Tetragonal Y6SiC2Pb from first principles

Y6SiC2Pb was derived from Y6GaB2Pb (P4/mmm; itself made from Y3GaC by substitution) by replacing B by C, then replacing Ga by Si.

LDA: plane-wave DFT (Quantum ESPRESSO), gave the structure
PET-OMAD-S: machine-learned potential, relaxed for itself

Computing times, on virtual CPUs of a shared server
Method | k-points | One run
LDA (Quantum ESPRESSO) | 7×7×3 | 1.8 min on 8 CPUs
PET-OMAD-S | n/a | under 1 s on 1 CPU
One run is the wall time to compute the 10-atom cell from scratch, at fixed geometry with those k-points, plus any analysis of its bands, orbitals and charges, which differs between methods.

The density of states is a broadened average over interpolated bands, and can be 20% or more from the value at the Fermi level itself. The formation energy's elemental references include diamond-cubic C.

The crystal is tetragonal (P4/mmm). Its primitive cell in extended XYZ format, in Å:
10
Lattice="4.7587 0 0 0 4.7587 0 0 0 9.5214" pbc="T T T"
C 2.379 2.379 2.373
C 2.379 2.379 7.149
Si 0 0 0
Y 0 2.379 2.285
Y 2.379 0 2.285
Y 2.379 2.379 0
Y 0 2.379 7.237
Y 2.379 0 7.237
Y 2.379 2.379 4.761
Pb 0 0 4.761

Property | LDA | PET-OMAD-S
Formation energy (eV/atom) | −0.606 | −0.595
Volume per atom (Å³) | 21.56 | 22.17
Bulk modulus (GPa) | n/a | 80
Density of states at E_F (states/eV per atom) | 0.42 | n/a

It has no band gap in LDA, and the states at the Fermi level are mainly Y d.

At 0 K, PET-OMAD-S finds a vibration that is very soft or unstable.